Relaxed structures: GeSi9

A uniaxial stress strained GeSi9 along [1-100]. Positive strain is tensile. Indices refer to the conventional cell of the ordered crystal (R3m). On the cubic axes of the simpler crystal in which Si and Ge aren't told apart, [1-100] is of the type <211>. The atoms and the rest of the lattice relaxed, so that the only stress is the imposed one.

GeSi9 (R3m), -2% uniaxial strain along [1-100], relaxed in PBE (VASP):
{"group": "Cm", "cell": {"a": 6.593, "b": 3.906, "c": 16.038, "beta": 97.54}, "sites": [["Ge", "2a", 0.4513, 0, 0.3502], ["Si", "2a", 0.0504, 0, 0.1484], ["Si", "2a", 0.0981, 0, 0.2969], ["Si", "2a", 0.1508, 0.5, 0.9496], ["Si", "2a", 0.1985, 0.5, 0.0986], ["Si", "2a", 0.2512, 0, 0.7509], ["Si", "2a", 0.2989, 0, 0.8998], ["Si", "2a", 0.3516, 0.5, 0.5521], ["Si", "2a", 0.3994, 0.5, 0.701], ["Si", "2a", 0.4999, 0, 0.5025]]}

GeSi9 (R3m), -1% uniaxial strain along [1-100], relaxed in PBE (VASP):
{"group": "Cm", "cell": {"a": 6.661, "b": 3.895, "c": 16.025, "beta": 97.8}, "sites": [["Ge", "2a", 0.0494, 0.5, 0.6499], ["Si", "2a", 0.1001, 0, 0.2988], ["Si", "2a", 0.1489, 0, 0.448], ["Si", "2a", 0.2005, 0.5, 0.1001], ["Si", "2a", 0.2493, 0.5, 0.2492], ["Si", "2a", 0.3009, 0, 0.9013], ["Si", "2a", 0.3497, 0, 0.0505], ["Si", "2a", 0.4014, 0.5, 0.703], ["Si", "2a", 0.4502, 0.5, 0.8518], ["Si", "2a", 0.4996, 0, 0.4974]]}

GeSi9 (R3m), +1% uniaxial strain along [1-100], relaxed in PBE (VASP):
{"group": "Cm", "cell": {"a": 6.795, "b": 3.875, "c": 15.996, "beta": 98.29}, "sites": [["Ge", "2a", 0.4494, 0, 0.3498], ["Si", "2a", 0.0014, 0.5, 0.5029], ["Si", "2a", 0.0489, 0, 0.148], ["Si", "2a", 0.0995, 0, 0.2972], ["Si", "2a", 0.1493, 0.5, 0.9493], ["Si", "2a", 0.2001, 0.5, 0.0989], ["Si", "2a", 0.2498, 0, 0.7505], ["Si", "2a", 0.3005, 0, 0.9002], ["Si", "2a", 0.3502, 0.5, 0.5517], ["Si", "2a", 0.4009, 0.5, 0.7015]]}

GeSi9 (R3m), +2% uniaxial strain along [1-100], relaxed in PBE (VASP):
{"group": "Cm", "cell": {"a": 6.863, "b": 3.867, "c": 15.981, "beta": 98.53}, "sites": [["Ge", "2a", 0.051, 0.5, 0.6504], ["Si", "2a", 0.0987, 0, 0.2984], ["Si", "2a", 0.1502, 0, 0.4484], ["Si", "2a", 0.1991, 0.5, 0.0997], ["Si", "2a", 0.2507, 0.5, 0.2496], ["Si", "2a", 0.2995, 0, 0.9009], ["Si", "2a", 0.3511, 0, 0.0509], ["Si", "2a", 0.4001, 0.5, 0.7026], ["Si", "2a", 0.4515, 0.5, 0.8522], ["Si", "2a", 0.4982, 0, 0.4969]]}

GeSi9 (R3m), +2% uniaxial strain along [1-100], other dimensions held, relaxed in PBE (VASP):
{"group": "Cm", "cell": {"a": 6.863, "b": 3.884, "c": 16.015, "beta": 98.21}, "sites": [["Ge", "2a", 0.051, 0.5, 0.6504], ["Si", "2a", 0.0987, 0, 0.2984], ["Si", "2a", 0.1501, 0, 0.4484], ["Si", "2a", 0.1992, 0.5, 0.0997], ["Si", "2a", 0.2506, 0.5, 0.2496], ["Si", "2a", 0.2996, 0, 0.901], ["Si", "2a", 0.351, 0, 0.0508], ["Si", "2a", 0.4002, 0.5, 0.7027], ["Si", "2a", 0.4514, 0.5, 0.8521], ["Si", "2a", 0.4982, 0, 0.497]]}
